Relaxed structures: Ag5Cl3I2

Biaxial strain was applied to Ag5Cl3I2 in the (001) plane. Positive strain is tensile. Indices refer to the conventional cell of the ordered crystal (Immm). On the cubic axes of the simpler crystal in which Cl and I aren't told apart, (001) is of the type {110}. The atoms and the rest of the lattice relaxed, so that the only stress is the imposed one.

Ag5Cl3I2 (Immm), +1% biaxial strain in the (001) plane, relaxed in PBEsol (VASP):
{"group": "Immm", "cell": {"a": 4.086, "b": 5.775, "c": 19.503}, "sites": [["Ag", "2c", 0, 0, 0.5], ["Ag", "4i", 0, 0, 0.0912], ["Ag", "4i", 0, 0, 0.3119], ["Cl", "2b", 0, 0.5, 0.5], ["Cl", "4j", 0, 0.5, 0.0908], ["I", "4j", 0, 0.5, 0.3035]]}

Ag5Cl3I2 (Immm), +2% biaxial strain in the (001) plane, relaxed in PBEsol (VASP):
{"group": "Immm", "cell": {"a": 4.126, "b": 5.833, "c": 19.251}, "sites": [["Ag", "2c", 0, 0, 0.5], ["Ag", "4i", 0, 0, 0.0911], ["Ag", "4i", 0, 0, 0.3121], ["Cl", "2b", 0, 0.5, 0.5], ["Cl", "4j", 0, 0.5, 0.091], ["I", "4j", 0, 0.5, 0.3033]]}

Ag5Cl3I2 (Immm), +3% biaxial strain in the (001) plane, relaxed in PBEsol (VASP):
{"group": "Immm", "cell": {"a": 4.167, "b": 5.89, "c": 19.013}, "sites": [["Ag", "2c", 0, 0, 0.5], ["Ag", "4i", 0, 0, 0.091], ["Ag", "4i", 0, 0, 0.3123], ["Cl", "2b", 0, 0.5, 0.5], ["Cl", "4j", 0, 0.5, 0.0912], ["I", "4j", 0, 0.5, 0.303]]}

Ag5Cl3I2 (Immm), +3% biaxial strain in the (001) plane, other dimensions held, relaxed in PBEsol (VASP):
{"group": "Immm", "cell": {"a": 4.167, "b": 5.89, "c": 19.77}, "sites": [["Ag", "2c", 0, 0, 0.5], ["Ag", "4i", 0, 0, 0.0912], ["Ag", "4i", 0, 0, 0.3116], ["Cl", "2b", 0, 0.5, 0.5], ["Cl", "4j", 0, 0.5, 0.0908], ["I", "4j", 0, 0.5, 0.3042]]}
